Relaxed structures: La2Pd3Zn4Al

One point defect at a time was put into La2Pd3Zn4Al: La-on-Pd antisite (8-fold site); Pd vacancy (5-fold site). The perfect cell has 30 atoms. Its lattice was held, and the atoms relaxed.

La2Pd3Zn4Al (P-4m2), relaxed in r2SCAN:
{"group": "P-4m2", "cell": {"a": 4.138, "c": 11.334}, "sites": [["Al", "1b", 0.5, 0.5, 0], ["La", "2g", 0, 0.5, 0.7468], ["Pd", "1a", 0, 0, 0], ["Pd", "2g", 0, 0.5, 0.3641], ["Zn", "1c", 0.5, 0.5, 0.5], ["Zn", "1d", 0, 0, 0.5], ["Zn", "2g", 0, 0.5, 0.1355]]}

La2Pd3Zn4Al (P-4m2), relaxed in PBEsol:
{"group": "P-4m2", "cell": {"a": 4.039, "c": 11.54}, "sites": [["Al", "1b", 0.5, 0.5, 0], ["La", "2g", 0, 0.5, 0.7422], ["Pd", "1a", 0, 0, 0], ["Pd", "2g", 0, 0.5, 0.3606], ["Zn", "1c", 0.5, 0.5, 0.5], ["Zn", "1d", 0, 0, 0.5], ["Zn", "2g", 0, 0.5, 0.1383]]}

A neutral La-on-Pd antisite (8-fold site) in La2Pd3Zn4Al (P-4m2), 30-atom cell, relaxed in r2SCAN:
{"group": "C222", "cell": {"a": 5.852, "b": 17.556, "c": 11.334}, "sites": [["Al", "2b", 0, 0.5, 0], ["Al", "4g", 0, 0.1823, 0], ["La", "2a", 0, 0, 0], ["La", "4k", 0.25, 0.25, 0.7344], ["La", "8l", 0.2478, 0.0845, 0.2642], ["Pd", "4g", 0, 0.3349, 0], ["Pd", "4k", 0.25, 0.25, 0.3678], ["Pd", "8l", 0.2487, 0.417, 0.6308], ["Zn", "2c", 0, 0.5, 0.5], ["Zn", "2d", 0, 0, 0.5], ["Zn", "4h", 0, 0.1669, 0.5], ["Zn", "4h", 0, 0.3334, 0.5], ["Zn", "4k", 0.25, 0.25, 0.1451], ["Zn", "8l", 0.2301, 0.4056, 0.8508]]}

A neutral La-on-Pd antisite (8-fold site) in La2Pd3Zn4Al (P-4m2), 30-atom cell, relaxed in PBEsol:
{"group": "C222", "cell": {"a": 5.712, "b": 17.137, "c": 11.54}, "sites": [["Al", "2b", 0, 0.5, 0], ["Al", "4g", 0, 0.183, 0], ["La", "2a", 0, 0, 0], ["La", "4k", 0.25, 0.25, 0.7338], ["La", "8l", 0.2472, 0.0844, 0.2659], ["Pd", "4g", 0, 0.3373, 0], ["Pd", "4k", 0.25, 0.25, 0.3623], ["Pd", "8l", 0.2483, 0.4166, 0.6339], ["Zn", "2c", 0, 0.5, 0.5], ["Zn", "2d", 0, 0, 0.5], ["Zn", "4h", 0, 0.1677, 0.5], ["Zn", "4h", 0, 0.3324, 0.5], ["Zn", "4k", 0.25, 0.25, 0.145], ["Zn", "8l", 0.2313, 0.4061, 0.8496]]}

A neutral Pd vacancy (5-fold site) in La2Pd3Zn4Al (P-4m2), 30-atom cell, relaxed in r2SCAN:
29
Lattice="4.1381 4.1381 0 -8.2762 4.1381 0 0 0 11.3339" pbc="T T T"
Pd -0.185 4.388 0
Pd -3.953 8.026 0
Zn 2.069 4.138 1.303
Zn -6.088 4.068 1.662
Zn -2.188 4.209 1.662
La 0 2.069 2.622
La 0.056 6.14 3.019
La -4.194 6.274 3.019
Pd 2.069 4.138 3.989
Pd -2.03 4.104 4.228
Pd -6.246 4.172 4.228
Zn -0.071 0.217 5.711
Zn -1.858 1.997 5.7
Zn 1.858 2.141 5.7
Zn 0.071 3.921 5.711
Zn -4.138 4.138 5.713
Zn -2.069 6.207 5.72
Pd 0.115 6.093 7.065
Pd -4.253 6.321 7.065
La -1.987 4.058 8.339
La -6.289 4.218 8.339
La 2.069 4.138 8.689
Zn -4.227 2.188 9.596
Zn -4.049 6.088 9.596
Zn 0 2.069 10.175
Al -2.317 2.239 11.323
Pd -4.138 4.138 11.297
Al -5.959 6.037 11.323
Al -2.069 6.207 11.302

A neutral Pd vacancy (5-fold site) in La2Pd3Zn4Al (P-4m2), 30-atom cell, relaxed in PBEsol:
29
Lattice="4.0393 4.0393 0 -8.0786 4.0393 0 0 0 11.5398" pbc="T T T"
Zn 2.02 4.039 1.42
Zn -5.969 3.982 1.691
Zn -2.11 4.097 1.691
La 0 2.02 2.766
La 0.041 6.01 3.081
La -4.08 6.108 3.081
Pd 2.02 4.039 4.055
Pd -1.976 3.999 4.248
Pd -6.103 4.08 4.248
Zn -0.065 0.172 5.821
Zn -1.862 1.954 5.814
Zn 1.862 2.085 5.814
Zn 0.065 3.867 5.821
Zn -4.039 4.039 5.798
Zn -2.02 6.059 5.804
Pd 0.082 5.975 7.278
Pd -4.121 6.143 7.278
La -1.955 3.968 8.464
La -6.124 4.111 8.464
La 2.02 4.039 8.748
Zn -4.12 2.115 9.807
Zn -3.958 5.964 9.807
Zn 0 2.02 10.173
Al -2.19 2.148 11.525
Pd -4.039 4.039 11.523
Pd -0.146 4.219 11.534
Al -5.889 5.931 11.525
Al -2.02 6.059 11.526
Pd -3.893 7.899 11.534
